Relaxed structures: Ti4Co7Ge6

One point defect at a time was put into Ti4Co7Ge6: Co-on-Ti antisite; Co-on-Ge antisite. The perfect cell has 34 atoms. Its lattice was held, and the atoms relaxed.

A neutral Co-on-Ti antisite in Ti4Co7Ge6 (Im-3m), 34-atom cell, spin-polarized, relaxed in PBE:
{"group": "R-3m", "cell": {"a": 10.83, "c": 13.264}, "sites": [["Co", "3a", 0, 0, 0], ["Co", "6c", 0, 0, 0.2549], ["Co", "18f", 0, 0.2513, 0], ["Co", "18g", 0, 0.2523, 0.5], ["Ge", "18h", 0.1004, 0.2007, 0.1421], ["Ge", "18h", 0.1046, 0.2092, 0.6442], ["Ti", "3b", 0, 0, 0.5], ["Ti", "9d", 0, 0.5, 0.5], ["Ti", "9e", 0, 0.5, 0]]}

A neutral Co-on-Ge antisite in Ti4Co7Ge6 (Im-3m), 34-atom cell, spin-polarized, relaxed in PBE:
{"group": "P4mm", "cell": {"a": 7.658, "c": 7.658}, "sites": [["Co", "1a", 0, 0, 0.0325], ["Co", "1a", 0, 0, 0.7269], ["Co", "1b", 0.5, 0.5, 0.5009], ["Co", "2c", 0, 0.5, 0.2467], ["Co", "2c", 0, 0.5, 0.7477], ["Co", "4e", 0, 0.2462, 0.5088], ["Co", "4f", 0.2486, 0.5, 0.0004], ["Ge", "1a", 0, 0, 0.3326], ["Ge", "1b", 0.5, 0.5, 0.1874], ["Ge", "1b", 0.5, 0.5, 0.8135], ["Ge", "4e", 0, 0.3097, 0.9927], ["Ge", "4f", 0.1865, 0.5, 0.4946], ["Ti", "4d", 0.2458, 0.2458, 0.2444], ["Ti", "4d", 0.2484, 0.2484, 0.7385]]}
